Crystal record: BaCr2O5 (Pmmn)

This crystal was derived from SrV2O5 (Pmmn) by replacing V by Cr, then replacing Sr by Ba.

The geometry is from PBEsol (420 eV cutoff) under symmetry constraints. Single-point runs followed with the hybrid HSE06. Values from the machine-learned potential CHGNet 0.3.0 follow a separate relaxation.

Computing times, on virtual CPUs of a shared AMD EPYC server
Method | k-points | One run
PBEsol | 8×3×6 | 1.9 min on 1 CPU
r2SCAN | 8×3×6 | 57 s on 2 CPUs
HSEsol | 5×2×4 | 69 s on 4 CPUs
HSE06 | 8×3×6 | 76 s on 12 CPUs
CHGNet 0.3.0 | n/a | under 1 s on 1 CPU
PBEsol+DMFT (w2dynamics) | 10×6×4 | not given
One run is the wall time to compute the 16-atom cell from scratch, at fixed geometry with those k-points, plus any analysis of its bands, orbitals and charges, which differs between methods. DMFT's k-points and times are for primitive cells, which can have fewer atoms, and one run covers its bands and all the iterations of its loop.

Bulk BaCr2O5 was computed with one antiparallel order, which can lower its symmetry. At its relaxed geometry under PBEsol, the parallel order ends about 55 meV per magnetic atom higher, and no other order was tried.

The crystal is orthorhombic (Pmmn). Its primitive cell in extended XYZ format, in Å:
16
Lattice="3.9265 0 0 0 10.2723 -0.0001 0 0 5.4591" pbc="T T T"
O 1.963 10.272 3.134
O 0 5.136 2.325
O 1.963 3.32 2.895
O 0 1.816 2.564
O 1.963 6.953 2.895
O 0 8.456 2.564
O 1.963 8.798 0.617
O 0 6.61 4.842
O 1.963 1.474 0.617
O 0 3.662 4.842
Cr 1.963 8.663 2.284
Cr 0 6.746 3.175
Cr 1.963 1.61 2.284
Cr 0 3.526 3.175
Ba 1.963 5.136 0.415
Ba 0 10.272 5.044

At 0 K, PBEsol finds no imaginary vibration at the zone centre, though CHGNet 0.3.0 finds it unstable, with imaginary vibration in a supercell of 64 atoms (down to 30i cm⁻¹).

Property | Method and value
Band gap (eV) | PBEsol gives 0.22, HSE06 gives 2.79
Formation energy (eV/atom) | PBEsol gives −2.194
Volume per atom (Å³) | PBEsol gives 13.76, CHGNet 0.3.0 gives 15.26
Bulk modulus (GPa) | PBEsol gives 70, CHGNet 0.3.0 gives 50
Harmonic-mean hole mass (m_e) | HSE06 gives 2.22

The PBEsol gap is so narrow that the bands may be crossed or inverted. Dynamical mean-field theory (PBEsol+DMFT in w2dynamics; U = 5.7 eV and J = 0.7 eV on Cr d; a static U of 8 eV on O p) describes the paramagnet at 600 K. Such results depend on U and J, and a gap is typically 0.6 eV off. The paramagnet is an insulator, whose states are 70% Cr d just below the gap and 69% just above. It has a gap of about 0.5 eV and unscreened d moments of up to 1.9 μB.